Relaxed structures: ZrSi5N8

One point defect at a time was put into ZrSi5N8: N vacancy (next to 3 Si); Zr-on-Si antisite (site 2 of 2); N interstitial. The perfect cell has 28 atoms. Its lattice was held, and the atoms relaxed.

A neutral N vacancy (next to 3 Si) in ZrSi5N8 (I-4), 28-atom cell, spin-polarized, relaxed in PBE (Quantum ESPRESSO):
27
Lattice="0 0 6.6584 -6.7173 0 0 0 -6.7173 0" pbc="T T T"
N -1.566 -3.105 0.509
N -5.047 -3.6 0.564
Si -4.108 -5.011 0.83
N -5.292 -6.378 0.945
Si -2.611 -1.805 0.985
N -1.51 -0.29 0.991
Zr -6.692 -3.356 1.699
N -3.112 -4.944 2.315
Si -1.672 -6.012 2.462
Si -5.116 -0.579 2.462
N -0.308 -5.014 2.813
N -6.419 -1.667 2.779
Si -3.25 -3.401 3.236
N -1.809 -0.364 3.82
N -5.006 -6.378 3.915
Si -5.976 -5.011 4.191
Si -0.743 -1.668 4.172
N -4.825 -3.565 4.283
N -1.822 -3.126 4.318
Zr -3.38 -0.035 5.047
N -0.275 -5.221 5.649
N -6.453 -1.493 5.649
Si -1.689 -4.124 5.799
Si -4.999 -2.591 5.804
N -3.083 -5.074 6.105
N -3.631 -1.649 6.233
Si -0.039 -0.004 6.633

A neutral Zr-on-Si antisite (site 2 of 2) in ZrSi5N8 (I-4), 28-atom cell, relaxed in PBE (Quantum ESPRESSO):
{"group": "P-4", "cell": {"a": 6.717, "c": 6.658}, "sites": [["N", "4h", 0.0357, 0.7354, 0.1627], ["N", "4h", 0.0369, 0.7517, 0.5979], ["N", "4h", 0.2527, 0.4512, 0.9161], ["N", "4h", 0.2804, 0.4565, 0.3611], ["Si", "1d", 0.5, 0.5, 0.5], ["Si", "4h", 0.1109, 0.2533, 0.3823], ["Si", "4h", 0.2544, 0.5918, 0.1347], ["Zr", "1a", 0, 0, 0], ["Zr", "2g", 0, 0.5, 0.7627]]}

A neutral N interstitial in ZrSi5N8 (I-4), 28-atom cell, spin-polarized, relaxed in PBE (Quantum ESPRESSO):
29
Lattice="0 0 6.6584 -6.7173 0 0 0 -6.7173 0" pbc="T T T"
Si -0.003 -0.002 0.068
N -5.155 -3.614 0.546
N -1.511 -3.077 0.569
Si -2.512 -1.726 0.846
Si -4.131 -4.948 0.877
N -5.178 -6.438 0.994
N -1.543 -0.265 0.957
Zr -6.665 -3.45 1.871
N -3.538 -1.85 2.284
Si -1.805 -6.07 2.448
N -3.126 -4.826 2.36
Si -5.002 -0.749 2.468
N -0.405 -5.242 2.695
N -6.43 -1.638 2.773
Si -3.14 -3.256 3.292
N -5.464 -3.851 3.734
N -4.975 -6.485 3.9
N -1.805 -0.351 3.881
Si -6.238 -5.333 4.123
Si -0.688 -1.627 4.2
N -1.68 -3.123 4.304
N -4.514 -3.22 4.417
Zr -3.358 -6.655 5.086
N -0.317 -5.313 5.689
N -6.427 -1.447 5.695
Si -1.644 -4.09 5.85
Si -4.972 -2.474 5.953
N -3.108 -4.946 6.132
N -3.566 -1.585 6.195
